Relaxed structures: ScAl3N4

The amount of O in ScAl3N4 was varied, by putting it in place of one N atom (next to 6 Al) in cells of 32, 16 and 8 atoms. In each cell the atoms and the lattice relaxed.

ScAl3N4 (Pm-3m), relaxed in revPBE (GPAW):
{"group": "Pm-3m", "cell": {"a": 4.238}, "sites": [["Al", "3c", 0, 0.5, 0.5], ["N", "1b", 0.5, 0.5, 0.5], ["N", "3d", 0, 0, 0.5], ["Sc", "1a", 0, 0, 0]]}

O substituting for N (next to 6 Al) in ScAl3N4 (Pm-3m), 6.25% O, spin-polarized, relaxed in PBE (Quantum ESPRESSO):
{"group": "Im-3m", "cell": {"a": 8.448}, "sites": [["Al", "12d", 0, 0.25, 0.5], ["Al", "12e", 0, 0, 0.2584], ["N", "6b", 0, 0, 0.5], ["N", "24h", 0, 0.2484, 0.2484], ["O", "2a", 0, 0, 0], ["Sc", "8c", 0.25, 0.25, 0.25]]}

O substituting for N (next to 6 Al) in ScAl3N4 (Pm-3m), 12.5% O, relaxed in PBE (Quantum ESPRESSO):
{"group": "Fm-3m", "cell": {"a": 8.476}, "sites": [["Al", "24e", 0, 0, 0.2563], ["N", "4b", 0, 0, 0.5], ["N", "24d", 0, 0.25, 0.25], ["O", "4a", 0, 0, 0], ["Sc", "8c", 0.25, 0.25, 0.25]]}

O substituting for N (next to 6 Al) in ScAl3N4 (Pm-3m), 25% O, spin-polarized, relaxed in PBE (Quantum ESPRESSO):
{"group": "Pm-3m", "cell": {"a": 4.282}, "sites": [["Al", "3c", 0, 0.5, 0.5], ["N", "3d", 0, 0, 0.5], ["O", "1b", 0.5, 0.5, 0.5], ["Sc", "1a", 0, 0, 0]]}

O substituting for N (next to 6 Al) in ScAl3N4 (Pm-3m), 25% O, spin-polarized, relaxed in revPBE (GPAW):
{"group": "Pm-3m", "cell": {"a": 4.304}, "sites": [["Al", "3c", 0, 0.5, 0.5], ["N", "3d", 0, 0, 0.5], ["O", "1b", 0.5, 0.5, 0.5], ["Sc", "1a", 0, 0, 0]]}

O substituting for N (next to 6 Al) in ScAl3N4 (Pm-3m), 25% O, spin-polarized, relaxed in r2SCAN (VASP):
{"group": "Pm-3m", "cell": {"a": 4.238}, "sites": [["Al", "3c", 0, 0.5, 0.5], ["N", "3d", 0, 0, 0.5], ["O", "1b", 0.5, 0.5, 0.5], ["Sc", "1a", 0, 0, 0]]}
